Relaxed structures: PbRu2S6

In PbRu2S6, every Ru atom was replaced by Mn, Nb, Rh or Ir. Each began in the structure of PbRu2S6, and the atoms and the lattice relaxed within its symmetry.

PbMn2S6 (P-31m), spin-polarized, not the ground state, relaxed in PBEsol:
{"group": "P-31m", "cell": {"a": 6.131, "c": 5.328}, "sites": [["Mn", "2d", "1/3", "2/3", 0.5], ["Pb", "1a", 0, 0, 0], ["S", "6k", 0, 0.3969, 0.2602]]}

PbMn2S6 (P-31m), spin-polarized, not the ground state, relaxed in HSE06:
{"group": "P-31m", "cell": {"a": 6.299, "c": 5.425}, "sites": [["Mn", "2d", "1/3", "2/3", 0.5], ["Pb", "1a", 0, 0, 0], ["S", "6k", 0, 0.3914, 0.2576]]}

PbNb2S6 (P-31m), unstable to distortion according to a learned potential, relaxed in PBEsol:
{"group": "P-31m", "cell": {"a": 6.285, "c": 6.033}, "sites": [["Nb", "2d", "1/3", "2/3", 0.5], ["Pb", "1a", 0, 0, 0], ["S", "6k", 0, 0.3794, 0.2628]]}

PbNb2S6 (P-31m), unstable to distortion according to a learned potential, relaxed in HSE06:
{"group": "P-31m", "cell": {"a": 6.32, "c": 6.259}, "sites": [["Nb", "2d", "1/3", "2/3", 0.5], ["Pb", "1a", 0, 0, 0], ["S", "6k", 0, 0.3806, 0.2726]]}

PbRh2S6 (P-31m), unstable to distortion according to a learned potential, relaxed in PBEsol:
{"group": "P-31m", "cell": {"a": 6.682, "c": 4.355}, "sites": [["Pb", "1a", 0, 0, 0], ["Rh", "2d", "1/3", "2/3", 0.5], ["S", "6k", 0, 0.408, 0.2078]]}

PbRh2S6 (P-31m), unstable to distortion according to a learned potential, relaxed in HSE06:
{"group": "P-31m", "cell": {"a": 6.777, "c": 4.314}, "sites": [["Pb", "1a", 0, 0, 0], ["Rh", "2d", "1/3", "2/3", 0.5], ["S", "6k", 0, 0.4107, 0.2023]]}

PbIr2S6 (P-31m), relaxed in PBEsol:
{"group": "P-31m", "cell": {"a": 6.312, "c": 5.231}, "sites": [["Ir", "2d", "1/3", "2/3", 0.5], ["Pb", "1a", 0, 0, 0], ["S", "6k", 0, 0.392, 0.2521]]}

PbIr2S6 (P-31m), relaxed in HSE06:
{"group": "P-31m", "cell": {"a": 6.319, "c": 5.233}, "sites": [["Ir", "2d", "1/3", "2/3", 0.5], ["Pb", "1a", 0, 0, 0], ["S", "6k", 0, 0.39, 0.2531]]}

PbNb2S6 (P-31m), held on the lattice of PbRu2S6, relaxed in r2SCAN:
{"group": "P-31m", "cell": {"a": 6.542, "c": 4.572}, "sites": [["Nb", "2d", "1/3", "2/3", 0.5], ["Pb", "1a", 0, 0, 0], ["S", "6k", 0, 0.3716, 0.2326]]}

PbNb2S6 (P-31m), held on the lattice of PbRu2S6, relaxed in PBEsol:
{"group": "P-31m", "cell": {"a": 6.506, "c": 4.478}, "sites": [["Nb", "2d", "1/3", "2/3", 0.5], ["Pb", "1a", 0, 0, 0], ["S", "6k", 0, 0.3762, 0.2246]]}

PbNb2S6 (P-31m), held on the lattice of PbRu2S6, relaxed in HSE06:
{"group": "P-31m", "cell": {"a": 6.587, "c": 4.389}, "sites": [["Nb", "2d", "1/3", "2/3", 0.5], ["Pb", "1a", 0, 0, 0], ["S", "6k", 0, 0.3706, 0.2326]]}
